Crystal record: Fe3Al2VO8 (C2/m)

The starting structure is that of V2AlO4 (R-3m), with the V on one of its sites replaced by Fe.

VASP relaxed the atoms and the lattice in PBE+U, with PBE PAW potentials (O, Al, V_pv, Fe_pv), a 520 eV cutoff, Gaussian smearing of 0.05 eV, U = 3.25 eV on V d, U = 5.3 eV on Fe d and 5×5×5 k-points along the computed cell's own vectors. r2SCAN was run once at that geometry, with no U, from the same starting spins. The spins are collinear and spin–orbit coupling is left out, so no moment has an orbital part. An atom's moment is the part within a sphere round it, so the atoms' moments needn't add up to the cell's. In a test, such moments on V to Ni lay typically 0.2 to 0.4 μB from measured ordered moments. In a test, a search of spin orders like the one below ended with antiparallel spins for three in four known antiferromagnets, and with parallel ones for seven in eight ferromagnets.

Computing times, on virtual CPUs of a shared Intel Xeon server
Method | k-points | Work | Runs | Total CPU time
PBE+U (VASP) | 5×5×5 | 1 cell of 14 atoms, relaxed | 10 | 4.5 h
r2SCAN (VASP) | 5×5×5 | 1 cell of 14 atoms, fixed geometry | 1 | 49 min
A total includes any relaxation, mostly from another method's geometry, and further runs for band edges, spin states, other properties or references, whose cells and meshes can differ.

The relaxed crystal lies within 0.1 Å of the higher symmetry R-3m. In a test of crystals so near a higher symmetry, about one in twenty had stopped over 1 meV per atom short of its minimum. The PBE+U formation energy is against the pure elements, each relaxed by the same method but with no U on V or Fe. It includes the fitted corrections of Wang et al. (2021) that the Materials Project uses: −0.687 eV for each O, −1.700 eV for each V and −2.256 eV for each Fe. In a test on known compounds, such values lay typically 0.05 eV per atom from measured enthalpies, and over 0.18 in one case of ten. It doesn't show whether the crystal is stable against other compounds.

The crystal is monoclinic, C2/m (No. 12), with a = 10.149 Å, b = 5.886 Å, c = 6.014 Å, β = 124.4°. These and the sites are of the conventional cell, and the computed one has 14 atoms.

Element | Site | Position | Spin moment in PBE+U (μB) | Spin moment in r2SCAN (μB)
O | 8j | 0.4913, 0.2537, 0.2209 | 0.01 | 0.03
O | 4i | 0.2386, 0, 0.2225 | 0.06 | 0.11
O | 4i | 0.2472, 0, 0.7405 | 0.03 | 0.07
Al | 4i | 0.3669, 0, 0.1005 | 0.00 | 0.00
V | 2a | 0, 0, 0 | −1.06 | −1.57
Fe | 2c | 0, 0, 1/2 | −3.73 | −3.66
Fe | 4f | 1/4, 1/4, 1/2 | 3.74 | 3.84

Net spin moment of the 14-atom cell: PBE+U gives 3.00 μB, r2SCAN gives 2.89 μB
Formation energy: PBE+U gives −2.386 eV/atom
Volume: PBE+U gives 10.59 Å³ per atom

In PBE+U the state given has antiparallel spins that don't cancel, and a gap at the computed k-points. Its spins started with sizes of 3 μB on V and 5 μB on Fe. The crystal was first relaxed from a start with parallel spins, and two other patterns of signs were then tried at that geometry. The lower lay 7 meV per atom of Fe or V below the first state, so it was relaxed in its turn and is the one given. The first had parallel spins, with a net moment of 13.00 μB for this cell. So small a difference leaves the true order open. The relaxation kept the symmetry of the atoms and their starting spins. Any distortions of under 0.02 Å were then averaged out. The crystal started in the space group R-3m and ended in C2/m. That change may belong to this one state at 0 K, and need not be seen in a sample. r2SCAN reached another spin state than PBE+U did.